Relaxed structures: Nb4Al2CN

In Nb4Al2CN, every Al atom was replaced by Si or Ru. Each began in the structure of Nb4Al2CN, and the atoms and the lattice relaxed within its symmetry.

Nb4Al2CN (P-3m1), relaxed in RPBE (VASP):
{"group": "P-3m1", "cell": {"a": 3.101, "c": 14.167}, "sites": [["Al", "2d", "1/3", "2/3", 0.7497], ["C", "1b", 0, 0, 0.5], ["N", "1a", 0, 0, 0], ["Nb", "2d", "1/3", "2/3", 0.0922], ["Nb", "2d", "1/3", "2/3", 0.4102]]}

Nb4Al2CN (P-3m1), relaxed in PBE (SIESTA):
{"group": "P-3m1", "cell": {"a": 3.079, "c": 14.118}, "sites": [["Al", "2d", "1/3", "2/3", 0.7497], ["C", "1b", 0, 0, 0.5], ["N", "1a", 0, 0, 0], ["Nb", "2d", "1/3", "2/3", 0.0915], ["Nb", "2d", "1/3", "2/3", 0.4105]]}

Nb4Si2CN (P-3m1), relaxed in RPBE (VASP):
{"group": "P-3m1", "cell": {"a": 3.258, "c": 12.374}, "sites": [["C", "1b", 0, 0, 0.5], ["N", "1a", 0, 0, 0], ["Nb", "2d", "1/3", "2/3", 0.0946], ["Nb", "2d", "1/3", "2/3", 0.4026], ["Si", "2d", "1/3", "2/3", 0.7517]]}

Nb4Si2CN (P-3m1), relaxed in r2SCAN (our DFT code):
{"group": "P-3m1", "cell": {"a": 3.238, "c": 12.171}, "sites": [["C", "1b", 0, 0, 0.5], ["N", "1a", 0, 0, 0], ["Nb", "2d", "1/3", "2/3", 0.094], ["Nb", "2d", "1/3", "2/3", 0.4022], ["Si", "2d", "1/3", "2/3", 0.7522]]}

Nb4Si2CN (P-3m1), relaxed in PBE (SIESTA):
{"group": "P-3m1", "cell": {"a": 3.232, "c": 12.332}, "sites": [["C", "1b", 0, 0, 0.5], ["N", "1a", 0, 0, 0], ["Nb", "2d", "1/3", "2/3", 0.0939], ["Nb", "2d", "1/3", "2/3", 0.4031], ["Si", "2d", "1/3", "2/3", 0.7518]]}

Nb4Ru2CN (P-3m1), relaxed in RPBE (VASP):
{"group": "P-3m1", "cell": {"a": 3.1, "c": 13.676}, "sites": [["C", "1b", 0, 0, 0.5], ["N", "1a", 0, 0, 0], ["Nb", "2d", "1/3", "2/3", 0.092], ["Nb", "2d", "1/3", "2/3", 0.4066], ["Ru", "2d", "1/3", "2/3", 0.7519]]}

Nb4Ru2CN (P-3m1), relaxed in r2SCAN (our DFT code):
{"group": "P-3m1", "cell": {"a": 3.066, "c": 13.509}, "sites": [["C", "1b", 0, 0, 0.5], ["N", "1a", 0, 0, 0], ["Nb", "2d", "1/3", "2/3", 0.092], ["Nb", "2d", "1/3", "2/3", 0.4062], ["Ru", "2d", "1/3", "2/3", 0.7521]]}

Nb4Ru2CN (P-3m1), relaxed in PBE (SIESTA):
{"group": "P-3m1", "cell": {"a": 3.076, "c": 13.588}, "sites": [["C", "1b", 0, 0, 0.5], ["N", "1a", 0, 0, 0], ["Nb", "2d", "1/3", "2/3", 0.0916], ["Nb", "2d", "1/3", "2/3", 0.4067], ["Ru", "2d", "1/3", "2/3", 0.7518]]}

Nb4Si2CN (P-3m1), held on the lattice of Nb4Al2CN, relaxed in PBEsol (our DFT code):
{"group": "P-3m1", "cell": {"a": 3.053, "c": 13.944}, "sites": [["C", "1b", 0, 0, 0.5], ["N", "1a", 0, 0, 0], ["Nb", "2d", "1/3", "2/3", 0.0958], ["Nb", "2d", "1/3", "2/3", 0.4066], ["Si", "2d", "1/3", "2/3", 0.7489]]}

Nb4Si2CN (P-3m1), held on the lattice of Nb4Al2CN, relaxed in RPBE (VASP):
{"group": "P-3m1", "cell": {"a": 3.101, "c": 14.167}, "sites": [["C", "1b", 0, 0, 0.5], ["N", "1a", 0, 0, 0], ["Nb", "2d", "1/3", "2/3", 0.0976], ["Nb", "2d", "1/3", "2/3", 0.4066], ["Si", "2d", "1/3", "2/3", 0.7481]]}

Nb4Si2CN (P-3m1), held on the lattice of Nb4Al2CN, relaxed in r2SCAN (our DFT code):
{"group": "P-3m1", "cell": {"a": 3.043, "c": 14.202}, "sites": [["C", "1b", 0, 0, 0.5], ["N", "1a", 0, 0, 0], ["Nb", "2d", "1/3", "2/3", 0.0975], ["Nb", "2d", "1/3", "2/3", 0.4063], ["Si", "2d", "1/3", "2/3", 0.7479]]}

Nb4Si2CN (P-3m1), held on the lattice of Nb4Al2CN, relaxed in PBE (SIESTA):
{"group": "P-3m1", "cell": {"a": 3.078, "c": 14.118}, "sites": [["C", "1b", 0, 0, 0.5], ["N", "1a", 0, 0, 0], ["Nb", "2d", "1/3", "2/3", 0.0967], ["Nb", "2d", "1/3", "2/3", 0.4072], ["Si", "2d", "1/3", "2/3", 0.7482]]}
